Relaxed structures: IrCo4Ni2

Biaxial strain was applied to IrCo4Ni2 in the (0001) plane. Positive strain is tensile. The atoms and the rest of the lattice relaxed, so that the only stress is the imposed one.

IrCo4Ni2 (R3m), -1% biaxial strain in the (0001) plane, spin-polarized, relaxed in r2SCAN (VASP):
{"group": "R3m", "cell": {"a": 2.526, "c": 42.946}, "sites": [["Co", "3a", 0, 0, 0.4301], ["Co", "3a", 0, 0, 0.5693], ["Co", "3a", 0, 0, 0.7176], ["Co", "3a", 0, 0, 0.8569], ["Ir", "3a", 0, 0, 0], ["Ni", "3a", 0, 0, 0.1434], ["Ni", "3a", 0, 0, 0.2826]]}

IrCo4Ni2 (R3m), -1% biaxial strain in the (0001) plane, spin-polarized, relaxed in PBEsol (VASP):
{"group": "R3m", "cell": {"a": 2.507, "c": 42.482}, "sites": [["Co", "3a", 0, 0, 0.4298], ["Co", "3a", 0, 0, 0.5692], ["Co", "3a", 0, 0, 0.7176], ["Co", "3a", 0, 0, 0.857], ["Ir", "3a", 0, 0, 0.0004], ["Ni", "3a", 0, 0, 0.1434], ["Ni", "3a", 0, 0, 0.2827]]}

IrCo4Ni2 (R3m), -2% biaxial strain in the (0001) plane, spin-polarized, relaxed in r2SCAN (VASP):
{"group": "R3m", "cell": {"a": 2.5, "c": 43.207}, "sites": [["Co", "3a", 0, 0, 0.1431], ["Co", "3a", 0, 0, 0.2823], ["Co", "3a", 0, 0, 0.4307], ["Co", "3a", 0, 0, 0.5699], ["Ir", "3a", 0, 0, 0], ["Ni", "3a", 0, 0, 0.7175], ["Ni", "3a", 0, 0, 0.8566]]}

IrCo4Ni2 (R3m), -2% biaxial strain in the (0001) plane, spin-polarized, relaxed in PBEsol (VASP):
{"group": "R3m", "cell": {"a": 2.481, "c": 42.729}, "sites": [["Co", "3a", 0, 0, 0.143], ["Co", "3a", 0, 0, 0.2824], ["Co", "3a", 0, 0, 0.4308], ["Co", "3a", 0, 0, 0.5702], ["Ir", "3a", 0, 0, 0.9996], ["Ni", "3a", 0, 0, 0.7174], ["Ni", "3a", 0, 0, 0.8566]]}

IrCo4Ni2 (R3m), -3% biaxial strain in the (0001) plane, spin-polarized, relaxed in r2SCAN (VASP):
{"group": "R3m", "cell": {"a": 2.475, "c": 43.475}, "sites": [["Co", "3a", 0, 0, 0.4301], ["Co", "3a", 0, 0, 0.5693], ["Co", "3a", 0, 0, 0.7177], ["Co", "3a", 0, 0, 0.8569], ["Ir", "3a", 0, 0, 0], ["Ni", "3a", 0, 0, 0.1435], ["Ni", "3a", 0, 0, 0.2825]]}

IrCo4Ni2 (R3m), -3% biaxial strain in the (0001) plane, spin-polarized, relaxed in PBEsol (VASP):
{"group": "R3m", "cell": {"a": 2.456, "c": 42.982}, "sites": [["Co", "3a", 0, 0, 0.143], ["Co", "3a", 0, 0, 0.2824], ["Co", "3a", 0, 0, 0.4308], ["Co", "3a", 0, 0, 0.5702], ["Ir", "3a", 0, 0, 0.9996], ["Ni", "3a", 0, 0, 0.7174], ["Ni", "3a", 0, 0, 0.8566]]}

IrCo4Ni2 (R3m), -3% biaxial strain in the (0001) plane, other dimensions held, spin-polarized, relaxed in r2SCAN (VASP):
{"group": "R3m", "cell": {"a": 2.475, "c": 42.694}, "sites": [["Co", "3a", 0, 0, 0.4302], ["Co", "3a", 0, 0, 0.5693], ["Co", "3a", 0, 0, 0.7178], ["Co", "3a", 0, 0, 0.8568], ["Ir", "3a", 0, 0, 0], ["Ni", "3a", 0, 0, 0.1435], ["Ni", "3a", 0, 0, 0.2824]]}

IrCo4Ni2 (R3m), -3% biaxial strain in the (0001) plane, other dimensions held, spin-polarized, relaxed in PBEsol (VASP):
{"group": "R3m", "cell": {"a": 2.456, "c": 42.238}, "sites": [["Co", "3a", 0, 0, 0.1431], ["Co", "3a", 0, 0, 0.2824], ["Co", "3a", 0, 0, 0.4308], ["Co", "3a", 0, 0, 0.5701], ["Ir", "3a", 0, 0, 0.9996], ["Ni", "3a", 0, 0, 0.7174], ["Ni", "3a", 0, 0, 0.8566]]}
